Relaxed structures: Nb2WMoS8

Biaxial strain was applied to Nb2WMoS8 in the (0001) plane. Positive strain is tensile. The atoms and the rest of the lattice relaxed, so that the only stress is the imposed one.

Nb2WMoS8 (P3m1), relaxed in r2SCAN+D3(BJ) (VASP):
{"group": "P3m1", "cell": {"a": 3.249, "c": 24.462}, "sites": [["Mo", "1a", 0, 0, 0.8747], ["Nb", "1a", 0, 0, 0.3751], ["Nb", "1c", "2/3", "1/3", 0.1246], ["S", "1a", 0, 0, 0.06], ["S", "1a", 0, 0, 0.1889], ["S", "1a", 0, 0, 0.5629], ["S", "1a", 0, 0, 0.6882], ["S", "1c", "2/3", "1/3", 0.3108], ["S", "1c", "2/3", "1/3", 0.4397], ["S", "1c", "2/3", "1/3", 0.8123], ["S", "1c", "2/3", "1/3", 0.9372], ["W", "1c", "2/3", "1/3", 0.6256]]}

Nb2WMoS8 (P3m1), +1% biaxial strain in the (0001) plane, relaxed in r2SCAN+D3(BJ) (VASP):
{"group": "P3m1", "cell": {"a": 3.281, "c": 24.393}, "sites": [["Mo", "1a", 0, 0, 0.8746], ["Nb", "1a", 0, 0, 0.3752], ["Nb", "1c", "2/3", "1/3", 0.1245], ["S", "1a", 0, 0, 0.0602], ["S", "1a", 0, 0, 0.1886], ["S", "1a", 0, 0, 0.5632], ["S", "1a", 0, 0, 0.688], ["S", "1c", "2/3", "1/3", 0.3111], ["S", "1c", "2/3", "1/3", 0.4395], ["S", "1c", "2/3", "1/3", 0.8125], ["S", "1c", "2/3", "1/3", 0.9369], ["W", "1c", "2/3", "1/3", 0.6257]]}

Nb2WMoS8 (P3m1), +1% biaxial strain in the (0001) plane, relaxed in PBE+D3(BJ) (GPAW):
{"group": "P3m1", "cell": {"a": 3.256, "c": 23.864}, "sites": [["Mo", "1a", 0, 0, 0.8751], ["Nb", "1a", 0, 0, 0.3747], ["Nb", "1c", "2/3", "1/3", 0.1249], ["S", "1a", 0, 0, 0.0585], ["S", "1a", 0, 0, 0.1908], ["S", "1a", 0, 0, 0.5608], ["S", "1a", 0, 0, 0.6897], ["S", "1c", "2/3", "1/3", 0.3088], ["S", "1c", "2/3", "1/3", 0.4411], ["S", "1c", "2/3", "1/3", 0.811], ["S", "1c", "2/3", "1/3", 0.9392], ["W", "1c", "2/3", "1/3", 0.6253]]}

Nb2WMoS8 (P3m1), +2% biaxial strain in the (0001) plane, relaxed in r2SCAN+D3(BJ) (VASP):
{"group": "P3m1", "cell": {"a": 3.314, "c": 24.32}, "sites": [["Mo", "1a", 0, 0, 0.8746], ["Nb", "1a", 0, 0, 0.3751], ["Nb", "1c", "2/3", "1/3", 0.1245], ["S", "1a", 0, 0, 0.0604], ["S", "1a", 0, 0, 0.1884], ["S", "1a", 0, 0, 0.5634], ["S", "1a", 0, 0, 0.6878], ["S", "1c", "2/3", "1/3", 0.3114], ["S", "1c", "2/3", "1/3", 0.4393], ["S", "1c", "2/3", "1/3", 0.8126], ["S", "1c", "2/3", "1/3", 0.9367], ["W", "1c", "2/3", "1/3", 0.6257]]}

Nb2WMoS8 (P3m1), +2% biaxial strain in the (0001) plane, relaxed in PBE+D3(BJ) (GPAW):
{"group": "P3m1", "cell": {"a": 3.288, "c": 23.788}, "sites": [["Mo", "1a", 0, 0, 0.8751], ["Nb", "1a", 0, 0, 0.3747], ["Nb", "1c", "2/3", "1/3", 0.1249], ["S", "1a", 0, 0, 0.0588], ["S", "1a", 0, 0, 0.1906], ["S", "1a", 0, 0, 0.561], ["S", "1a", 0, 0, 0.6895], ["S", "1c", "2/3", "1/3", 0.3091], ["S", "1c", "2/3", "1/3", 0.4408], ["S", "1c", "2/3", "1/3", 0.8113], ["S", "1c", "2/3", "1/3", 0.9391], ["W", "1c", "2/3", "1/3", 0.6253]]}

Nb2WMoS8 (P3m1), +3% biaxial strain in the (0001) plane, relaxed in r2SCAN+D3(BJ) (VASP):
{"group": "P3m1", "cell": {"a": 3.346, "c": 24.247}, "sites": [["Mo", "1a", 0, 0, 0.8746], ["Nb", "1a", 0, 0, 0.3751], ["Nb", "1c", "2/3", "1/3", 0.1246], ["S", "1a", 0, 0, 0.0607], ["S", "1a", 0, 0, 0.1881], ["S", "1a", 0, 0, 0.5636], ["S", "1a", 0, 0, 0.6876], ["S", "1c", "2/3", "1/3", 0.3116], ["S", "1c", "2/3", "1/3", 0.4391], ["S", "1c", "2/3", "1/3", 0.8128], ["S", "1c", "2/3", "1/3", 0.9366], ["W", "1c", "2/3", "1/3", 0.6257]]}

Nb2WMoS8 (P3m1), +3% biaxial strain in the (0001) plane, relaxed in PBE+D3(BJ) (GPAW):
{"group": "P3m1", "cell": {"a": 3.32, "c": 23.726}, "sites": [["Mo", "1a", 0, 0, 0.8752], ["Nb", "1a", 0, 0, 0.3746], ["Nb", "1c", "2/3", "1/3", 0.125], ["S", "1a", 0, 0, 0.0591], ["S", "1a", 0, 0, 0.1903], ["S", "1a", 0, 0, 0.5613], ["S", "1a", 0, 0, 0.6892], ["S", "1c", "2/3", "1/3", 0.3092], ["S", "1c", "2/3", "1/3", 0.4404], ["S", "1c", "2/3", "1/3", 0.8115], ["S", "1c", "2/3", "1/3", 0.9389], ["W", "1c", "2/3", "1/3", 0.6252]]}

Nb2WMoS8 (P3m1), +3% biaxial strain in the (0001) plane, other dimensions held, relaxed in r2SCAN+D3(BJ) (VASP):
{"group": "P3m1", "cell": {"a": 3.346, "c": 24.462}, "sites": [["Mo", "1a", 0, 0, 0.8746], ["Nb", "1a", 0, 0, 0.3751], ["Nb", "1c", "2/3", "1/3", 0.1245], ["S", "1a", 0, 0, 0.0611], ["S", "1a", 0, 0, 0.1876], ["S", "1a", 0, 0, 0.5642], ["S", "1a", 0, 0, 0.6871], ["S", "1c", "2/3", "1/3", 0.3121], ["S", "1c", "2/3", "1/3", 0.4386], ["S", "1c", "2/3", "1/3", 0.8133], ["S", "1c", "2/3", "1/3", 0.936], ["W", "1c", "2/3", "1/3", 0.6257]]}

Nb2WMoS8 (P3m1), +3% biaxial strain in the (0001) plane, other dimensions held, relaxed in PBE+D3(BJ) (GPAW):
{"group": "P3m1", "cell": {"a": 3.32, "c": 23.936}, "sites": [["Mo", "1a", 0, 0, 0.8751], ["Nb", "1a", 0, 0, 0.3747], ["Nb", "1c", "2/3", "1/3", 0.125], ["S", "1a", 0, 0, 0.0597], ["S", "1a", 0, 0, 0.1899], ["S", "1a", 0, 0, 0.5617], ["S", "1a", 0, 0, 0.6886], ["S", "1c", "2/3", "1/3", 0.3098], ["S", "1c", "2/3", "1/3", 0.44], ["S", "1c", "2/3", "1/3", 0.812], ["S", "1c", "2/3", "1/3", 0.9384], ["W", "1c", "2/3", "1/3", 0.6252]]}
